Relaxed structures: Zn4SeS2Te

Biaxial strain was applied to Zn4SeS2Te in the (100) plane. Positive strain is tensile. The atoms and the rest of the lattice relaxed, so that the only stress is the imposed one.

Zn4SeS2Te (I-4), -2% biaxial strain in the (100) plane, relaxed in r2SCAN:
{"group": "C2", "cell": {"a": 7.993, "b": 11.024, "c": 5.53, "beta": 133.78}, "sites": [["S", "2a", 0, 0.5, 0], ["S", "2b", 0, 0.2501, 0.5], ["Se", "2b", 0, 0.7499, 0.5], ["Te", "2a", 0, 0, 0], ["Zn", "4c", 0.2224, 0.3703, 0.461], ["Zn", "4c", 0.239, 0.6297, 0.0177]]}

Zn4SeS2Te (I-4), -2% biaxial strain in the (100) plane, relaxed in PBEsol:
{"group": "C2", "cell": {"a": 7.944, "b": 10.944, "c": 5.495, "beta": 133.76}, "sites": [["S", "2a", 0, 0.5, 0], ["S", "2b", 0, 0.75, 0.5], ["Se", "2b", 0, 0.25, 0.5], ["Te", "2a", 0, 0.0001, 0], ["Zn", "4c", 0.2218, 0.6297, 0.9832], ["Zn", "4c", 0.2389, 0.3703, 0.4597]]}

Zn4SeS2Te (I-4), -1% biaxial strain in the (100) plane, relaxed in r2SCAN:
{"group": "C2", "cell": {"a": 7.987, "b": 11.136, "c": 5.587, "beta": 134.39}, "sites": [["S", "2a", 0, 0.5, 0], ["S", "2b", 0, 0.2501, 0.5], ["Se", "2b", 0, 0.7499, 0.5], ["Te", "2a", 0, 0, 0], ["Zn", "4c", 0.2221, 0.3704, 0.4609], ["Zn", "4c", 0.2389, 0.6296, 0.0173]]}

Zn4SeS2Te (I-4), -1% biaxial strain in the (100) plane, relaxed in PBEsol:
{"group": "C2", "cell": {"a": 7.937, "b": 11.056, "c": 5.551, "beta": 134.38}, "sites": [["S", "2a", 0, 0.5, 0], ["S", "2b", 0, 0.25, 0.5], ["Se", "2b", 0, 0.75, 0.5], ["Te", "2a", 0, 0, 0], ["Zn", "4c", 0.2215, 0.3704, 0.4603], ["Zn", "4c", 0.2388, 0.6296, 0.0177]]}

Zn4SeS2Te (I-4), +1% biaxial strain in the (100) plane, relaxed in r2SCAN:
{"group": "C2", "cell": {"a": 7.974, "b": 11.361, "c": 5.577, "beta": 134.38}, "sites": [["S", "2a", 0, 0.5, 0], ["S", "2b", 0, 0.2501, 0.5], ["Se", "2b", 0, 0.75, 0.5], ["Te", "2a", 0, 0, 0], ["Zn", "4c", 0.2221, 0.3706, 0.9832], ["Zn", "4c", 0.239, 0.6295, 0.4607]]}

Zn4SeS2Te (I-4), +1% biaxial strain in the (100) plane, relaxed in PBEsol:
{"group": "C2", "cell": {"a": 7.923, "b": 11.279, "c": 5.541, "beta": 134.37}, "sites": [["S", "2a", 0, 0.5, 0], ["S", "2b", 0, 0.25, 0.5], ["Se", "2b", 0, 0.75, 0.5], ["Te", "2a", 0, 0, 0], ["Zn", "4c", 0.2216, 0.3705, 0.9827], ["Zn", "4c", 0.2389, 0.6295, 0.4601]]}

Zn4SeS2Te (I-4), +2% biaxial strain in the (100) plane, relaxed in r2SCAN:
{"group": "C2", "cell": {"a": 7.968, "b": 11.474, "c": 5.51, "beta": 133.75}, "sites": [["S", "2a", 0, 0.5, 0], ["S", "2b", 0, 0.2501, 0.5], ["Se", "2b", 0, 0.7499, 0.5], ["Te", "2a", 0, 0, 0], ["Zn", "4c", 0.2223, 0.3706, 0.9834], ["Zn", "4c", 0.239, 0.6294, 0.4606]]}

Zn4SeS2Te (I-4), +2% biaxial strain in the (100) plane, relaxed in PBEsol:
{"group": "C2", "cell": {"a": 7.916, "b": 11.391, "c": 5.473, "beta": 133.74}, "sites": [["S", "2a", 0, 0.5, 0], ["S", "2b", 0, 0.25, 0.5], ["Se", "2b", 0, 0.75, 0.5], ["Te", "2a", 0, 0.9999, 0], ["Zn", "4c", 0.2217, 0.3706, 0.9828], ["Zn", "4c", 0.239, 0.6294, 0.4601]]}

Zn4SeS2Te (I-4), +2% biaxial strain in the (100) plane, other dimensions held, relaxed in r2SCAN:
{"group": "C2", "cell": {"a": 8.061, "b": 11.474, "c": 5.643, "beta": 134.43}, "sites": [["S", "2a", 0, 0.5, 0], ["S", "2b", 0, 0.25, 0.5], ["Se", "2b", 0, 0.75, 0.5], ["Te", "2a", 0, 0, 0], ["Zn", "4c", 0.2225, 0.3707, 0.9833], ["Zn", "4c", 0.2392, 0.6293, 0.4614]]}

Zn4SeS2Te (I-4), +2% biaxial strain in the (100) plane, other dimensions held, relaxed in PBEsol:
{"group": "C2", "cell": {"a": 8.009, "b": 11.391, "c": 5.607, "beta": 134.43}, "sites": [["S", "2a", 0, 0.5, 0], ["S", "2b", 0, 0.25, 0.5], ["Se", "2b", 0, 0.75, 0.5], ["Te", "2a", 0, 0, 0], ["Zn", "4c", 0.2219, 0.3707, 0.9828], ["Zn", "4c", 0.2391, 0.6293, 0.4609]]}
